Relaxed structures: Zr2IClBr4

In Zr2IClBr4, every Zr atom was replaced by Ti or Hf. Each began in the structure of Zr2IClBr4, and the atoms and the lattice relaxed within its symmetry.

Zr2IClBr4 (Pm), relaxed in HSE06+D3(BJ) (our DFT code):
{"group": "Pm", "cell": {"a": 6.587, "b": 6.224, "c": 6.692, "beta": 117.68}, "sites": [["Br", "1a", 0.0142, 0, 0.6759], ["Br", "1a", 0.6705, 0, 0.9988], ["Br", "1b", 0.6834, 0.5, 0.6866], ["Br", "1b", 0.984, 0.5, 0.3133], ["Cl", "1b", 0.296, 0.5, 0.9846], ["I", "1a", 0.359, 0, 0.3479], ["Zr", "2c", 0.0032, 0.2395, 0.9998]]}

Zr2IClBr4 (Pm), relaxed in rev-vdW-DF2 (CP2K):
{"group": "Pm", "cell": {"a": 6.695, "b": 6.248, "c": 6.82, "beta": 117.37}, "sites": [["Br", "1a", 0.0144, 0, 0.6794], ["Br", "1a", 0.6706, 0, 0.996], ["Br", "1b", 0.6845, 0.5, 0.6868], ["Br", "1b", 0.9825, 0.5, 0.3149], ["Cl", "1b", 0.2959, 0.5, 0.9816], ["I", "1a", 0.3588, 0, 0.3458], ["Zr", "2c", 0.0035, 0.2451, 0.0011]]}

Ti2IClBr4 (Pm), relaxed in HSE06+D3(BJ) (our DFT code):
{"group": "Pm", "cell": {"a": 6.417, "b": 5.932, "c": 6.548, "beta": 117.79}, "sites": [["Br", "1a", 0.0186, 0, 0.7001], ["Br", "1a", 0.693, 0, 0.0025], ["Br", "1b", 0.6796, 0.5, 0.6825], ["Br", "1b", 0.9833, 0.5, 0.3121], ["Cl", "1b", 0.2971, 0.5, 0.9848], ["I", "1a", 0.3415, 0, 0.3298], ["Ti", "2c", 0.0002, 0.2758, 0.9975]]}

Ti2IClBr4 (Pm), relaxed in rev-vdW-DF2 (CP2K):
{"group": "Pm", "cell": {"a": 6.535, "b": 5.99, "c": 6.686, "beta": 117.49}, "sites": [["Br", "1a", 0.019, 0, 0.7011], ["Br", "1a", 0.6916, 0, 0.0001], ["Br", "1b", 0.6851, 0.5, 0.6874], ["Br", "1b", 0.9813, 0.5, 0.3091], ["Cl", "1b", 0.2928, 0.5, 0.9825], ["I", "1a", 0.3417, 0, 0.3284], ["Ti", "2c", 0.0011, 0.2714, 0.999]]}

Hf2IClBr4 (Pm), relaxed in rVV10 (our DFT code):
{"group": "Pm", "cell": {"a": 6.674, "b": 6.17, "c": 6.798, "beta": 117.54}, "sites": [["Br", "1a", 0.0146, 0, 0.6782], ["Br", "1a", 0.6706, 0, 0.9981], ["Br", "1b", 0.6793, 0.5, 0.68], ["Br", "1b", 0.9852, 0.5, 0.3194], ["Cl", "1b", 0.302, 0.5, 0.986], ["Hf", "2c", 0.0022, 0.2509, 0.9998], ["I", "1a", 0.3574, 0, 0.3455]]}

Hf2IClBr4 (Pm), relaxed in HSE06+D3(BJ) (our DFT code):
{"group": "Pm", "cell": {"a": 6.589, "b": 6.162, "c": 6.696, "beta": 117.62}, "sites": [["Br", "1a", 0.0143, 0, 0.6782], ["Br", "1a", 0.6713, 0, 0.9976], ["Br", "1b", 0.686, 0.5, 0.6885], ["Br", "1b", 0.9833, 0.5, 0.3119], ["Cl", "1b", 0.2939, 0.5, 0.9838], ["Hf", "2c", 0.0034, 0.2405, 0.0005], ["I", "1a", 0.3579, 0, 0.3458]]}

Hf2IClBr4 (Pm), relaxed in rev-vdW-DF2 (CP2K):
{"group": "Pm", "cell": {"a": 6.667, "b": 6.127, "c": 6.796, "beta": 117.37}, "sites": [["Br", "1a", 0.0149, 0, 0.6816], ["Br", "1a", 0.6728, 0, 0.9968], ["Br", "1b", 0.685, 0.5, 0.6863], ["Br", "1b", 0.9827, 0.5, 0.314], ["Cl", "1b", 0.2959, 0.5, 0.9833], ["Hf", "2c", 0.0028, 0.2483, 0.0006], ["I", "1a", 0.3567, 0, 0.3436]]}

Ti2IClBr4 (Pm), held on the lattice of Zr2IClBr4, relaxed in r2SCAN+D3(BJ) (our DFT code):
{"group": "Pm", "cell": {"a": 6.769, "b": 6.274, "c": 6.87, "beta": 117.64}, "sites": [["Br", "1a", 0.0172, 0, 0.7175], ["Br", "1a", 0.7132, 0, 0.0037], ["Br", "1b", 0.6969, 0.5, 0.6973], ["Br", "1b", 0.9843, 0.5, 0.297], ["Cl", "1b", 0.2797, 0.5, 0.9846], ["I", "1a", 0.3227, 0, 0.3121], ["Ti", "2c", 0.9998, 0.279, 0.9973]]}

Ti2IClBr4 (Pm), held on the lattice of Zr2IClBr4, relaxed in rVV10 (our DFT code):
{"group": "Pm", "cell": {"a": 6.68, "b": 6.274, "c": 6.801, "beta": 117.53}, "sites": [["Br", "1a", 0.0189, 0, 0.7095], ["Br", "1a", 0.7028, 0, 0.0025], ["Br", "1b", 0.6895, 0.5, 0.6903], ["Br", "1b", 0.9837, 0.5, 0.3045], ["Cl", "1b", 0.2865, 0.5, 0.9837], ["I", "1a", 0.3322, 0, 0.3207], ["Ti", "2c", 0, 0.2761, 0.9977]]}

Ti2IClBr4 (Pm), held on the lattice of Zr2IClBr4, relaxed in HSE06+D3(BJ) (our DFT code):
{"group": "Pm", "cell": {"a": 6.586, "b": 6.224, "c": 6.696, "beta": 117.66}, "sites": [["Br", "1a", 0.0179, 0, 0.7124], ["Br", "1a", 0.7082, 0, 0.0044], ["Br", "1b", 0.6892, 0.5, 0.6911], ["Br", "1b", 0.9842, 0.5, 0.3031], ["Cl", "1b", 0.2869, 0.5, 0.9849], ["I", "1a", 0.3275, 0, 0.3171], ["Ti", "2c", 0.9998, 0.2807, 0.9969]]}

Ti2IClBr4 (Pm), held on the lattice of Zr2IClBr4, relaxed in rev-vdW-DF2 (CP2K):
{"group": "Pm", "cell": {"a": 6.681, "b": 6.276, "c": 6.821, "beta": 117.55}, "sites": [["Br", "1a", 0.0182, 0, 0.7128], ["Br", "1a", 0.7056, 0, 0.0016], ["Br", "1b", 0.6925, 0.5, 0.6942], ["Br", "1b", 0.9826, 0.5, 0.3007], ["Cl", "1b", 0.2844, 0.5, 0.9838], ["I", "1a", 0.3293, 0, 0.3173], ["Ti", "2c", 0.0006, 0.2771, 0.9982]]}
